Relaxed structures: LiScPtSn

Biaxial strain was applied to LiScPtSn in the (001) plane. Positive strain is tensile. The atoms and the rest of the lattice relaxed, so that the only stress is the imposed one.

LiScPtSn (F-43m), relaxed in LDA (VASP):
{"group": "F-43m", "cell": {"a": 6.388}, "sites": [["Li", "4a", 0, 0, 0], ["Pt", "4b", 0, 0, 0.5], ["Sc", "4d", 0.25, 0.25, 0.75], ["Sn", "4c", 0.25, 0.25, 0.25]]}

LiScPtSn (F-43m), relaxed in TPSS (VASP):
{"group": "F-43m", "cell": {"a": 6.493}, "sites": [["Li", "4a", 0, 0, 0], ["Pt", "4b", 0, 0, 0.5], ["Sc", "4c", 0.25, 0.25, 0.25], ["Sn", "4d", 0.25, 0.25, 0.75]]}

LiScPtSn (F-43m), +1% biaxial strain in the (001) plane, relaxed in r2SCAN (VASP):
{"group": "I-4m2", "cell": {"a": 4.632, "c": 6.418}, "sites": [["Li", "2a", 0, 0, 0], ["Pt", "2b", 0, 0, 0.5], ["Sc", "2d", 0, 0.5, 0.75], ["Sn", "2c", 0, 0.5, 0.25]]}

LiScPtSn (F-43m), +1% biaxial strain in the (001) plane, relaxed in PBEsol (Quantum ESPRESSO):
{"group": "I-4m2", "cell": {"a": 4.602, "c": 6.372}, "sites": [["Li", "2a", 0, 0, 0], ["Pt", "2b", 0, 0, 0.5], ["Sc", "2d", 0, 0.5, 0.75], ["Sn", "2c", 0, 0.5, 0.25]]}

LiScPtSn (F-43m), +1% biaxial strain in the (001) plane, relaxed in LDA (VASP):
{"group": "I-4m2", "cell": {"a": 4.562, "c": 6.316}, "sites": [["Li", "2a", 0, 0, 0], ["Pt", "2b", 0, 0, 0.5], ["Sc", "2c", 0, 0.5, 0.25], ["Sn", "2d", 0, 0.5, 0.75]]}

LiScPtSn (F-43m), +1% biaxial strain in the (001) plane, relaxed in TPSS (VASP):
{"group": "I-4m2", "cell": {"a": 4.637, "c": 6.421}, "sites": [["Li", "2a", 0, 0, 0], ["Pt", "2b", 0, 0, 0.5], ["Sc", "2d", 0, 0.5, 0.75], ["Sn", "2c", 0, 0.5, 0.25]]}

LiScPtSn (F-43m), +2% biaxial strain in the (001) plane, relaxed in r2SCAN (VASP):
{"group": "I-4m2", "cell": {"a": 4.678, "c": 6.352}, "sites": [["Li", "2a", 0, 0, 0], ["Pt", "2b", 0, 0, 0.5], ["Sc", "2d", 0, 0.5, 0.75], ["Sn", "2c", 0, 0.5, 0.25]]}

LiScPtSn (F-43m), +2% biaxial strain in the (001) plane, relaxed in PBEsol (Quantum ESPRESSO):
{"group": "I-4m2", "cell": {"a": 4.647, "c": 6.307}, "sites": [["Li", "2a", 0, 0, 0], ["Pt", "2b", 0, 0, 0.5], ["Sc", "2d", 0, 0.5, 0.75], ["Sn", "2c", 0, 0.5, 0.25]]}

LiScPtSn (F-43m), +2% biaxial strain in the (001) plane, relaxed in LDA (VASP):
{"group": "I-4m2", "cell": {"a": 4.607, "c": 6.249}, "sites": [["Li", "2a", 0, 0, 0], ["Pt", "2b", 0, 0, 0.5], ["Sc", "2d", 0, 0.5, 0.75], ["Sn", "2c", 0, 0.5, 0.25]]}

LiScPtSn (F-43m), +2% biaxial strain in the (001) plane, relaxed in TPSS (VASP):
{"group": "I-4m2", "cell": {"a": 4.683, "c": 6.354}, "sites": [["Li", "2a", 0, 0, 0], ["Pt", "2b", 0, 0, 0.5], ["Sc", "2d", 0, 0.5, 0.75], ["Sn", "2c", 0, 0.5, 0.25]]}

LiScPtSn (F-43m), +3% biaxial strain in the (001) plane, relaxed in r2SCAN (VASP):
{"group": "I-4m2", "cell": {"a": 4.724, "c": 6.293}, "sites": [["Li", "2a", 0, 0, 0], ["Pt", "2b", 0, 0, 0.5], ["Sc", "2d", 0, 0.5, 0.75], ["Sn", "2c", 0, 0.5, 0.25]]}

LiScPtSn (F-43m), +3% biaxial strain in the (001) plane, relaxed in PBEsol (Quantum ESPRESSO):
{"group": "I-4m2", "cell": {"a": 4.693, "c": 6.245}, "sites": [["Li", "2a", 0, 0, 0], ["Pt", "2b", 0, 0, 0.5], ["Sc", "2d", 0, 0.5, 0.75], ["Sn", "2c", 0, 0.5, 0.25]]}

LiScPtSn (F-43m), +3% biaxial strain in the (001) plane, relaxed in LDA (VASP):
{"group": "I-4m2", "cell": {"a": 4.653, "c": 6.187}, "sites": [["Li", "2a", 0, 0, 0], ["Pt", "2b", 0, 0, 0.5], ["Sc", "2d", 0, 0.5, 0.75], ["Sn", "2c", 0, 0.5, 0.25]]}

LiScPtSn (F-43m), +3% biaxial strain in the (001) plane, relaxed in TPSS (VASP):
{"group": "I-4m2", "cell": {"a": 4.729, "c": 6.293}, "sites": [["Li", "2a", 0, 0, 0], ["Pt", "2b", 0, 0, 0.5], ["Sc", "2c", 0, 0.5, 0.25], ["Sn", "2d", 0, 0.5, 0.75]]}

LiScPtSn (F-43m), +3% biaxial strain in the (001) plane, other dimensions held, relaxed in r2SCAN (VASP):
{"group": "I-4m2", "cell": {"a": 4.724, "c": 6.486}, "sites": [["Li", "2a", 0, 0, 0], ["Pt", "2b", 0, 0, 0.5], ["Sc", "2d", 0, 0.5, 0.75], ["Sn", "2c", 0, 0.5, 0.25]]}

LiScPtSn (F-43m), +3% biaxial strain in the (001) plane, other dimensions held, relaxed in PBEsol (Quantum ESPRESSO):
{"group": "I-4m2", "cell": {"a": 4.693, "c": 6.443}, "sites": [["Li", "2a", 0, 0, 0], ["Pt", "2b", 0, 0, 0.5], ["Sc", "2d", 0, 0.5, 0.75], ["Sn", "2c", 0, 0.5, 0.25]]}

LiScPtSn (F-43m), +3% biaxial strain in the (001) plane, other dimensions held, relaxed in LDA (VASP):
{"group": "I-4m2", "cell": {"a": 4.653, "c": 6.388}, "sites": [["Li", "2a", 0, 0, 0], ["Pt", "2b", 0, 0, 0.5], ["Sc", "2d", 0, 0.5, 0.75], ["Sn", "2c", 0, 0.5, 0.25]]}

LiScPtSn (F-43m), +3% biaxial strain in the (001) plane, other dimensions held, relaxed in TPSS (VASP):
{"group": "I-4m2", "cell": {"a": 4.729, "c": 6.493}, "sites": [["Li", "2a", 0, 0, 0], ["Pt", "2b", 0, 0, 0.5], ["Sc", "2c", 0, 0.5, 0.25], ["Sn", "2d", 0, 0.5, 0.75]]}
